Orthorhombic Ta3Nb3Cd3Ag from first principles

This crystal was built from Ta3Au2 (I4/mmm) by replacing 25% of the Au by Ag in an ordered pattern, then replacing Au by Cd, then replacing 50% of the Ta by Nb in an ordered pattern.

The DFT code relaxed the cell in r2SCAN, with the DFT code's soft PAW datasets, plane waves to 500 eV, Gaussian smearing of 0.1 eV. A copy was also relaxed with the hybrid HSE06 and PBEsol.

Computing times, on virtual CPUs of a shared AMD EPYC server
Method | k-points | One run
r2SCAN | 7×7×7 | 2.6 min on 1 CPU
PBEsol | 7×7×7 | 1.8 min on 1 CPU
r2SCAN+SOC | 7×7×7 | 2.9 min on 4 CPUs
HSE06 | 7×7×7 | 2.2 min on 12 CPUs
One run is the wall time to compute the 10-atom cell from scratch, at fixed geometry with those k-points, plus any analysis of its bands, orbitals and charges, which differs between methods.

HSE06 tends to make a metal's bands too wide and its moments too large, so a GGA is often nearer to measurement. The density of states is a broadened average over interpolated bands, and can be 20% or more from the value at the Fermi level itself.

Orthorhombic, Amm2 (No. 38), with a = 4.779 Å, b = 4.777 Å, c = 16.427 Å
Ta 2a (0, 0, 0.0001), 2b (1/2, 0, 0.4998), 2b (1/2, 0, 0.0875)
Nb 2a (0, 0, 0.5879), 2b (1/2, 0, 0.9112), 2a (0, 0, 0.4109)
Ag 2a (0, 0, 0.8013)
Cd 2b (1/2, 0, 0.2997), 2b (1/2, 0, 0.7008), 2a (0, 0, 0.2008)

At 0 K, r2SCAN finds no imaginary vibration at the zone centre. In r2SCAN it is unstable against its elements.

Property | Method and value
Formation energy (eV/atom) | r2SCAN gives 0.129, HSE06 gives 0.117, PBEsol gives 0.119
Volume per atom (Å³) | r2SCAN gives 18.75, HSE06 gives 18.84, PBEsol gives 18.26
Bulk modulus (GPa) | PBEsol gives 135
Density of states within 0.4 eV of E_F (states/eV per atom) | r2SCAN gives 0.57, HSE06 gives 0.43, PBEsol gives 0.62
Shear modulus (GPa) | PBEsol gives 56
Debye temperature from elasticity (K) | PBEsol gives 279

It has no band gap in r2SCAN, and the states at the Fermi level are mainly Nb d and Ta d. It has none in HSE06 either.